Relaxed structures: In2PbGeTe2

Biaxial strain was applied to In2PbGeTe2 in the (001) plane. Positive strain is tensile. Indices refer to the conventional cell of the ordered crystal (Cm). On the hexagonal axes of the simpler crystal in which Ge and Pb aren't told apart, (001) is of the type {0001}. The atoms and the rest of the lattice relaxed, so that the only stress is the imposed one.

In2PbGeTe2 (Cm), relaxed in LDA (VASP):
{"group": "Cm", "cell": {"a": 7.545, "b": 4.354, "c": 12.36, "beta": 101.67}, "sites": [["Ge", "2a", 0.3183, 0.5, 0.4544], ["In", "2a", 0.2471, 0.5, 0.2403], ["In", "2a", 0.2551, 0, 0.7664], ["Pb", "2a", 0.1771, 0, 0.5318], ["Te", "2a", 0.1247, 0.5, 0.876], ["Te", "2a", 0.3777, 0, 0.1311]]}

In2PbGeTe2 (Cm), relaxed in vdW-DF3-opt2 (Quantum ESPRESSO):
{"group": "Cm", "cell": {"a": 7.658, "b": 4.419, "c": 12.628, "beta": 101.61}, "sites": [["Ge", "2a", 0.3182, 0.5, 0.455], ["In", "2a", 0.2479, 0.5, 0.242], ["In", "2a", 0.2546, 0, 0.7648], ["Pb", "2a", 0.1766, 0, 0.5308], ["Te", "2a", 0.1243, 0.5, 0.8745], ["Te", "2a", 0.3784, 0, 0.1329]]}

In2PbGeTe2 (Cm), +1% biaxial strain in the (001) plane, relaxed in rVV10 (our DFT code):
{"group": "Cm", "cell": {"a": 7.87, "b": 4.542, "c": 12.617, "beta": 101.89}, "sites": [["Ge", "2a", 0.3189, 0.5, 0.4563], ["In", "2a", 0.2467, 0.5, 0.2391], ["In", "2a", 0.2555, 0, 0.7677], ["Pb", "2a", 0.1764, 0, 0.5295], ["Te", "2a", 0.1243, 0.5, 0.8751], ["Te", "2a", 0.3781, 0, 0.1323]]}

In2PbGeTe2 (Cm), +1% biaxial strain in the (001) plane, relaxed in vdW-DF3-opt2 (Quantum ESPRESSO):
{"group": "Cm", "cell": {"a": 7.734, "b": 4.463, "c": 12.536, "beta": 101.75}, "sites": [["Ge", "2a", 0.3191, 0.5, 0.4564], ["In", "2a", 0.2475, 0.5, 0.2412], ["In", "2a", 0.2547, 0, 0.7656], ["Pb", "2a", 0.1764, 0, 0.5294], ["Te", "2a", 0.1239, 0.5, 0.8742], ["Te", "2a", 0.3785, 0, 0.1332]]}

In2PbGeTe2 (Cm), +1% biaxial strain in the (001) plane, relaxed in r2SCAN+rVV10 (our DFT code):
{"group": "Cm", "cell": {"a": 7.678, "b": 4.425, "c": 12.588, "beta": 101.72}, "sites": [["Ge", "2a", 0.3189, 0.5, 0.4562], ["In", "2a", 0.2484, 0.5, 0.2441], ["In", "2a", 0.2538, 0, 0.7626], ["Pb", "2a", 0.1765, 0, 0.5299], ["Te", "2a", 0.1224, 0.5, 0.8689], ["Te", "2a", 0.38, 0, 0.1383]]}

In2PbGeTe2 (Cm), +1% biaxial strain in the (001) plane, relaxed in LDA (SIESTA):
{"group": "Cm", "cell": {"a": 7.637, "b": 4.407, "c": 12.299, "beta": 101.88}, "sites": [["Ge", "2a", 0.3186, 0.5, 0.4556], ["In", "2a", 0.2468, 0.5, 0.2394], ["In", "2a", 0.2555, 0, 0.7672], ["Pb", "2a", 0.1767, 0, 0.5307], ["Te", "2a", 0.1251, 0.5, 0.8767], ["Te", "2a", 0.3774, 0, 0.1304]]}

In2PbGeTe2 (Cm), +2% biaxial strain in the (001) plane, relaxed in rVV10 (our DFT code):
{"group": "Cm", "cell": {"a": 7.948, "b": 4.587, "c": 12.54, "beta": 102.1}, "sites": [["Ge", "2a", 0.3192, 0.5, 0.457], ["In", "2a", 0.2463, 0.5, 0.238], ["In", "2a", 0.256, 0, 0.7689], ["Pb", "2a", 0.1761, 0, 0.5287], ["Te", "2a", 0.1243, 0.5, 0.8748], ["Te", "2a", 0.3781, 0, 0.1326]]}

In2PbGeTe2 (Cm), +2% biaxial strain in the (001) plane, relaxed in vdW-DF3-opt2 (Quantum ESPRESSO):
{"group": "Cm", "cell": {"a": 7.81, "b": 4.507, "c": 12.462, "beta": 101.95}, "sites": [["Ge", "2a", 0.3193, 0.5, 0.4571], ["In", "2a", 0.2471, 0.5, 0.2402], ["In", "2a", 0.2551, 0, 0.7667], ["Pb", "2a", 0.1761, 0, 0.5286], ["Te", "2a", 0.1239, 0.5, 0.8739], ["Te", "2a", 0.3785, 0, 0.1335]]}

In2PbGeTe2 (Cm), +2% biaxial strain in the (001) plane, relaxed in r2SCAN+rVV10 (our DFT code):
{"group": "Cm", "cell": {"a": 7.754, "b": 4.469, "c": 12.512, "beta": 101.9}, "sites": [["Ge", "2a", 0.3191, 0.5, 0.4569], ["In", "2a", 0.248, 0.5, 0.243], ["In", "2a", 0.2542, 0, 0.7637], ["Pb", "2a", 0.1763, 0, 0.5292], ["Te", "2a", 0.1223, 0.5, 0.8686], ["Te", "2a", 0.3801, 0, 0.1386]]}

In2PbGeTe2 (Cm), +2% biaxial strain in the (001) plane, relaxed in LDA (SIESTA):
{"group": "Cm", "cell": {"a": 7.713, "b": 4.451, "c": 12.206, "beta": 102.05}, "sites": [["Ge", "2a", 0.3191, 0.5, 0.4568], ["In", "2a", 0.2465, 0.5, 0.2384], ["In", "2a", 0.2557, 0, 0.7682], ["Pb", "2a", 0.1763, 0, 0.5294], ["Te", "2a", 0.1248, 0.5, 0.8765], ["Te", "2a", 0.3776, 0, 0.1306]]}

In2PbGeTe2 (Cm), +3% biaxial strain in the (001) plane, relaxed in rVV10 (our DFT code):
{"group": "Cm", "cell": {"a": 8.026, "b": 4.632, "c": 12.456, "beta": 102.31}, "sites": [["Ge", "2a", 0.3195, 0.5, 0.4578], ["In", "2a", 0.2458, 0.5, 0.2368], ["In", "2a", 0.2565, 0, 0.7701], ["Pb", "2a", 0.1759, 0, 0.5278], ["Te", "2a", 0.1244, 0.5, 0.8746], ["Te", "2a", 0.378, 0, 0.1329]]}

In2PbGeTe2 (Cm), +3% biaxial strain in the (001) plane, relaxed in LDA (VASP):
{"group": "Cm", "cell": {"a": 7.778, "b": 4.486, "c": 12.102, "beta": 102.26}, "sites": [["Ge", "2a", 0.3194, 0.5, 0.4572], ["In", "2a", 0.2464, 0.5, 0.2371], ["In", "2a", 0.2559, 0, 0.7697], ["Pb", "2a", 0.1761, 0, 0.5286], ["Te", "2a", 0.124, 0.5, 0.8751], ["Te", "2a", 0.3784, 0, 0.1322]]}

In2PbGeTe2 (Cm), +3% biaxial strain in the (001) plane, relaxed in vdW-DF3-opt2 (Quantum ESPRESSO):
{"group": "Cm", "cell": {"a": 7.887, "b": 4.551, "c": 12.387, "beta": 102.16}, "sites": [["Ge", "2a", 0.3193, 0.5, 0.4578], ["In", "2a", 0.2467, 0.5, 0.2391], ["In", "2a", 0.2557, 0, 0.7678], ["Pb", "2a", 0.1757, 0, 0.5278], ["Te", "2a", 0.124, 0.5, 0.8736], ["Te", "2a", 0.3786, 0, 0.1339]]}

In2PbGeTe2 (Cm), +3% biaxial strain in the (001) plane, relaxed in r2SCAN+rVV10 (our DFT code):
{"group": "Cm", "cell": {"a": 7.83, "b": 4.513, "c": 12.416, "beta": 102.07}, "sites": [["Ge", "2a", 0.3196, 0.5, 0.4581], ["In", "2a", 0.2476, 0.5, 0.2421], ["In", "2a", 0.2546, 0, 0.7646], ["Pb", "2a", 0.1758, 0, 0.5278], ["Te", "2a", 0.1221, 0.5, 0.8683], ["Te", "2a", 0.3802, 0, 0.1389]]}

In2PbGeTe2 (Cm), +3% biaxial strain in the (001) plane, other dimensions held, relaxed in rVV10 (our DFT code):
{"group": "Cm", "cell": {"a": 8.026, "b": 4.632, "c": 12.697, "beta": 102.11}, "sites": [["Ge", "2a", 0.3193, 0.5, 0.4575], ["In", "2a", 0.2467, 0.5, 0.2397], ["In", "2a", 0.2555, 0, 0.7672], ["Pb", "2a", 0.176, 0, 0.5281], ["Te", "2a", 0.1233, 0.5, 0.871], ["Te", "2a", 0.3791, 0, 0.1365]]}

In2PbGeTe2 (Cm), +3% biaxial strain in the (001) plane, other dimensions held, relaxed in vdW-DF3-opt2 (Quantum ESPRESSO):
{"group": "Cm", "cell": {"a": 7.887, "b": 4.551, "c": 12.646, "beta": 101.93}, "sites": [["Ge", "2a", 0.3191, 0.5, 0.4577], ["In", "2a", 0.2479, 0.5, 0.2428], ["In", "2a", 0.2546, 0, 0.7641], ["Pb", "2a", 0.1756, 0, 0.5278], ["Te", "2a", 0.1226, 0.5, 0.8688], ["Te", "2a", 0.3801, 0, 0.1387]]}

In2PbGeTe2 (Cm), +3% biaxial strain in the (001) plane, other dimensions held, relaxed in r2SCAN+rVV10 (our DFT code):
{"group": "Cm", "cell": {"a": 7.83, "b": 4.513, "c": 12.679, "beta": 101.91}, "sites": [["Ge", "2a", 0.1805, 0, 0.5418], ["In", "2a", 0.2464, 0.5, 0.2393], ["In", "2a", 0.2514, 0, 0.754], ["Pb", "2a", 0.3241, 0.5, 0.4722], ["Te", "2a", 0.1187, 0.5, 0.856], ["Te", "2a", 0.379, 0, 0.1368]]}

In2PbGeTe2 (Cm), +3% biaxial strain in the (001) plane, other dimensions held, relaxed in LDA (SIESTA):
{"group": "Cm", "cell": {"a": 7.788, "b": 4.495, "c": 12.398, "beta": 102.04}, "sites": [["Ge", "2a", 0.3192, 0.5, 0.4573], ["In", "2a", 0.247, 0.5, 0.2408], ["In", "2a", 0.2552, 0, 0.7658], ["Pb", "2a", 0.1762, 0, 0.5288], ["Te", "2a", 0.1237, 0.5, 0.8717], ["Te", "2a", 0.3787, 0, 0.1355]]}
